Relaxed structures: InGa3AsSb3

One point defect at a time was put into InGa3AsSb3: Ga-on-In antisite; In-on-Sb antisite (next to 3 Ga and 1 In); H interstitial. The perfect cell has 32 atoms. Its lattice was held, and the atoms relaxed.

InGa3AsSb3 (R3m), relaxed in r2SCAN:
{"group": "R3m", "cell": {"a": 4.333, "c": 42.614}, "sites": [["As", "3a", 0, 0, 0.6866], ["Ga", "3a", 0, 0, 0.0034], ["Ga", "3a", 0, 0, 0.2535], ["Ga", "3a", 0, 0, 0.7443], ["In", "3a", 0, 0, 0.498], ["Sb", "3a", 0, 0, 0.1915], ["Sb", "3a", 0, 0, 0.4319], ["Sb", "3a", 0, 0, 0.9408]]}

InGa3AsSb3 (R3m), relaxed in PBEsol:
{"group": "R3m", "cell": {"a": 4.316, "c": 42.45}, "sites": [["As", "3a", 0, 0, 0.6865], ["Ga", "3a", 0, 0, 0.0035], ["Ga", "3a", 0, 0, 0.2535], ["Ga", "3a", 0, 0, 0.7444], ["In", "3a", 0, 0, 0.4979], ["Sb", "3a", 0, 0, 0.1914], ["Sb", "3a", 0, 0, 0.432], ["Sb", "3a", 0, 0, 0.9409]]}

A neutral Ga-on-In antisite in InGa3AsSb3 (R3m), 32-atom cell, relaxed in r2SCAN:
{"group": "R3m", "cell": {"a": 8.666, "c": 42.614}, "sites": [["As", "3a", 0, 0, 0.8134], ["As", "9b", 0.0017, 0.5009, 0.813], ["Ga", "3a", 0, 0, 0.0009], ["Ga", "3a", 0, 0, 0.2465], ["Ga", "3a", 0, 0, 0.4966], ["Ga", "3a", 0, 0, 0.7556], ["Ga", "9b", 0.003, 0.5015, 0.7549], ["Ga", "9b", 0.1667, 0.3334, 0.8299], ["Ga", "9b", 0.1676, 0.3352, 0.5808], ["In", "9b", 0.1668, 0.3336, 0.3353], ["Sb", "3a", 0, 0, 0.0646], ["Sb", "3a", 0, 0, 0.3085], ["Sb", "3a", 0, 0, 0.5601], ["Sb", "9b", 0.0002, 0.5001, 0.068], ["Sb", "9b", 0.0004, 0.5002, 0.5593], ["Sb", "9b", 0.1727, 0.3453, 0.6433]]}

A neutral Ga-on-In antisite in InGa3AsSb3 (R3m), 32-atom cell, relaxed in PBEsol:
{"group": "R3m", "cell": {"a": 8.632, "c": 42.45}, "sites": [["As", "3a", 0, 0, 0.8134], ["As", "9b", 0.0016, 0.5008, 0.8131], ["Ga", "3a", 0, 0, 0.0011], ["Ga", "3a", 0, 0, 0.2465], ["Ga", "3a", 0, 0, 0.4965], ["Ga", "3a", 0, 0, 0.7555], ["Ga", "9b", 0.0031, 0.5016, 0.7549], ["Ga", "9b", 0.1667, 0.3333, 0.8299], ["Ga", "9b", 0.1675, 0.3351, 0.5808], ["In", "9b", 0.1669, 0.3338, 0.3354], ["Sb", "3a", 0, 0, 0.0645], ["Sb", "3a", 0, 0, 0.3085], ["Sb", "3a", 0, 0, 0.5601], ["Sb", "9b", 0.0002, 0.5001, 0.068], ["Sb", "9b", 0.0005, 0.5002, 0.5593], ["Sb", "9b", 0.1727, 0.3454, 0.6433]]}

A neutral In-on-Sb antisite (next to 3 Ga and 1 In) in InGa3AsSb3 (R3m), 32-atom cell, relaxed in r2SCAN:
{"group": "R3m", "cell": {"a": 8.666, "c": 42.614}, "sites": [["As", "3a", 0, 0, 0.8131], ["As", "9b", 0.1679, 0.3357, 0.1471], ["Ga", "3a", 0, 0, 0.2467], ["Ga", "3a", 0, 0, 0.4973], ["Ga", "3a", 0, 0, 0.7552], ["Ga", "9b", 0.001, 0.5005, 0.2461], ["Ga", "9b", 0.0036, 0.5018, 0.7563], ["Ga", "9b", 0.1667, 0.3333, 0.83], ["In", "3a", 0, 0, 0.0036], ["In", "3a", 0, 0, 0.0674], ["In", "9b", 0.1683, 0.3365, 0.3352], ["Sb", "3a", 0, 0, 0.3087], ["Sb", "3a", 0, 0, 0.5592], ["Sb", "9b", 0.0013, 0.5006, 0.068], ["Sb", "9b", 0.1667, 0.3334, 0.8924], ["Sb", "9b", 0.1686, 0.3371, 0.6411]]}

A neutral In-on-Sb antisite (next to 3 Ga and 1 In) in InGa3AsSb3 (R3m), 32-atom cell, relaxed in PBEsol:
{"group": "R3m", "cell": {"a": 8.632, "c": 42.45}, "sites": [["As", "3a", 0, 0, 0.8133], ["As", "9b", 0.1679, 0.3357, 0.1472], ["Ga", "3a", 0, 0, 0.2467], ["Ga", "3a", 0, 0, 0.497], ["Ga", "3a", 0, 0, 0.7552], ["Ga", "9b", 0, 0.5, 0.4964], ["Ga", "9b", 0.0009, 0.5005, 0.2461], ["Ga", "9b", 0.0042, 0.5021, 0.7563], ["In", "3a", 0, 0, 0.0039], ["In", "3a", 0, 0, 0.0677], ["In", "9b", 0.1684, 0.3367, 0.3354], ["Sb", "3a", 0, 0, 0.3087], ["Sb", "3a", 0, 0, 0.5591], ["Sb", "9b", 0.0017, 0.5009, 0.0681], ["Sb", "9b", 0.1667, 0.3334, 0.8923], ["Sb", "9b", 0.1688, 0.3377, 0.6411]]}

A neutral H interstitial in InGa3AsSb3 (R3m), 32-atom cell, relaxed in r2SCAN:
33
Lattice="-4.3332 7.5053 0 -4.3332 -7.5053 0 0 5.0035 14.2048" pbc="T T T"
Sb -4.333 -0.02 2.526
Sb -6.499 3.764 2.534
Sb -2.167 3.765 2.534
Sb -4.333 7.513 2.526
Ga -4.333 -2.5 3.438
Ga -6.493 1.251 3.39
Ga -2.172 1.251 3.389
Ga -4.334 5.017 3.413
Sb -6.498 1.274 6.032
Sb -2.17 1.273 6.031
Sb -4.333 -2.438 6.065
Sb -4.333 5.03 6.056
In -4.334 -4.955 7.117
In -4.333 2.522 7.168
In -6.486 6.291 7.201
In -2.179 6.291 7.201
Sb -4.333 10.123 9.92
Sb -4.333 2.533 9.985
Sb -6.489 6.312 10.023
Sb -2.177 6.313 10.023
Ga -4.333 7.647 10.802
Ga -4.333 0.045 10.903
Ga -6.486 3.792 10.875
Ga -2.18 3.793 10.875
As -4.333 7.976 13.238
As -6.538 3.732 13.337
As -2.128 3.732 13.337
As -4.333 0.03 13.363
H -4.334 6.375 13.612
Ga -4.333 -2.486 14.077
Ga -6.442 1.335 14.081
Ga -2.224 1.336 14.081
Ga -4.333 4.654 14.098

A neutral H interstitial in InGa3AsSb3 (R3m), 32-atom cell, relaxed in PBEsol:
33
Lattice="-4.3162 7.4758 0 -4.3162 -7.4758 0 0 4.9839 14.1499" pbc="T T T"
Sb -4.316 -0.021 2.527
Sb -6.474 3.751 2.523
Sb -2.159 3.751 2.523
Sb -4.316 7.481 2.511
Ga -4.316 -2.497 3.429
Ga -6.473 1.247 3.375
Ga -2.159 1.247 3.375
Ga -4.316 4.998 3.397
Sb -4.314 -2.427 6.046
Sb -6.475 1.269 6.007
Sb -2.162 1.268 6.007
Sb -4.314 5.008 6.03
In -4.319 -4.936 7.095
In -4.319 2.511 7.139
In -6.456 6.267 7.173
In -2.171 6.268 7.173
Sb -4.316 2.52 9.939
Sb -4.316 10.078 9.884
Sb -6.466 6.285 9.977
Sb -2.166 6.285 9.977
Ga -6.458 3.776 10.823
Ga -2.174 3.776 10.823
Ga -4.316 7.605 10.754
Ga -4.316 0.045 10.855
As -4.316 7.957 13.185
As -4.316 0.03 13.311
As -6.517 3.722 13.281
As -2.116 3.723 13.281
H -4.317 6.374 13.612
Ga -4.316 -2.468 14.015
Ga -6.404 1.331 14.026
Ga -2.227 1.332 14.026
Ga -4.317 4.611 14.06
